Relaxed structures: VW3

Films of VW3 with (010) faces were cut to different thicknesses. Each has the bulk's composition, and bare surfaces. Indices refer to the conventional cell of the ordered crystal (Cmmm). On the cubic axes of the simpler crystal in which V and W aren't told apart, (010) is of the type {110}. The in-plane lattice was held at the bulk's, and all atoms relaxed.

The (010) surface of VW3 (Cmmm), 4.4 Å film, relaxed in r2SCAN:
8
Lattice="3.127 0 0 0 8.7504 0 0 0 15.2187" pbc="T T F"
V 0 0 6.563
W 1.563 2.077 6.579
W 0 4.375 6.62
W 1.563 6.673 6.579
W 0 2.077 8.64
W 1.563 4.375 8.599
W 0 6.673 8.64
V 1.563 0 8.655

The (010) surface of VW3 (Cmmm), 4.4 Å film, relaxed in PBEsol:
8
Lattice="3.1142 0 0 0 8.7054 0 0 0 15.2187" pbc="T T F"
V 0 0 6.596
W 1.557 2.085 6.578
W 0 4.353 6.613
W 1.557 6.62 6.578
V 1.557 0 8.623
W 0 2.085 8.641
W 1.557 4.353 8.606
W 0 6.62 8.641

The (010) surface of VW3 (Cmmm), 6.7 Å film, relaxed in r2SCAN:
12
Lattice="3.127 0 0 0 8.7504 0 0 0 17.4373" pbc="T T F"
W 1.563 2.13 6.54
W 0 4.375 6.544
W 1.563 6.621 6.54
V 0 0 6.583
V 1.563 0 8.719
W 0 2.126 8.719
W 1.563 4.375 8.719
W 0 6.624 8.719
V 0 0 10.854
W 1.563 2.13 10.898
W 0 4.375 10.893
W 1.563 6.621 10.898

The (010) surface of VW3 (Cmmm), 6.7 Å film, relaxed in PBEsol:
12
Lattice="3.1142 0 0 0 8.7054 0 0 0 17.4373" pbc="T T F"
V 0 0 6.607
W 1.557 2.116 6.551
W 0 4.353 6.556
W 1.557 6.59 6.551
V 1.557 0 8.719
W 0 2.113 8.719
W 1.557 4.353 8.719
W 0 6.592 8.719
V 0 0 10.83
W 1.557 2.116 10.886
W 0 4.353 10.881
W 1.557 6.59 10.886

The (010) surface of VW3 (Cmmm), 8.9 Å film, relaxed in r2SCAN:
16
Lattice="3.127 0 0 0 8.7504 0 0 0 19.656" pbc="T T F"
W 1.563 2.128 6.54
W 0 4.375 6.54
W 1.563 6.623 6.54
V 0 0 6.617
V 1.563 0 8.723
W 0 2.137 8.709
W 1.563 4.375 8.697
W 0 6.614 8.709
V 0 0 10.933
W 1.563 2.137 10.947
W 1.563 6.614 10.947
W 0 4.375 10.959
V 1.563 0 13.039
W 0 2.128 13.116
W 1.563 4.375 13.116
W 0 6.623 13.116

The (010) surface of VW3 (Cmmm), 8.9 Å film, relaxed in PBEsol:
16
Lattice="3.1142 0 0 0 8.7054 0 0 0 19.656" pbc="T T F"
W 1.557 2.115 6.559
W 0 4.353 6.557
W 1.557 6.591 6.559
V 0 0 6.65
V 1.557 0 8.731
W 0 2.125 8.718
W 1.557 4.353 8.706
W 0 6.581 8.718
V 0 0 10.925
W 1.557 2.125 10.938
W 1.557 6.581 10.938
W 0 4.353 10.95
V 1.557 0 13.006
W 0 2.115 13.097
W 1.557 4.353 13.099
W 0 6.591 13.097

The (010) surface of VW3 (Cmmm), 11.1 Å film, relaxed in r2SCAN:
20
Lattice="3.127 0 0 0 8.7504 0 0 0 21.8747" pbc="T T F"
W 1.563 2.131 6.532
W 0 4.375 6.525
W 1.563 6.619 6.532
V 0 0 6.597
V 1.563 0 8.724
W 0 2.133 8.704
W 1.563 4.375 8.689
W 0 6.617 8.704
V 0 0 10.937
W 1.563 2.144 10.937
W 0 4.375 10.937
W 1.563 6.606 10.937
V 1.563 0 13.151
W 0 2.133 13.171
W 1.563 4.375 13.185
W 0 6.617 13.171
V 0 0 15.277
W 1.563 2.131 15.343
W 0 4.375 15.349
W 1.563 6.619 15.343

The (010) surface of VW3 (Cmmm), 11.1 Å film, relaxed in PBEsol:
20
Lattice="3.1142 0 0 0 8.7054 0 0 0 21.8747" pbc="T T F"
V 0 0 6.635
W 1.557 2.116 6.558
W 0 4.353 6.551
W 1.557 6.589 6.558
V 1.557 0 8.741
W 0 2.119 8.719
W 1.557 4.353 8.702
W 0 6.586 8.719
V 0 0 10.937
W 1.557 2.13 10.937
W 0 4.353 10.937
W 1.557 6.575 10.937
V 1.557 0 13.133
W 0 2.119 13.155
W 1.557 4.353 13.173
W 0 6.586 13.155
V 0 0 15.24
W 1.557 2.116 15.317
W 0 4.353 15.324
W 1.557 6.589 15.317
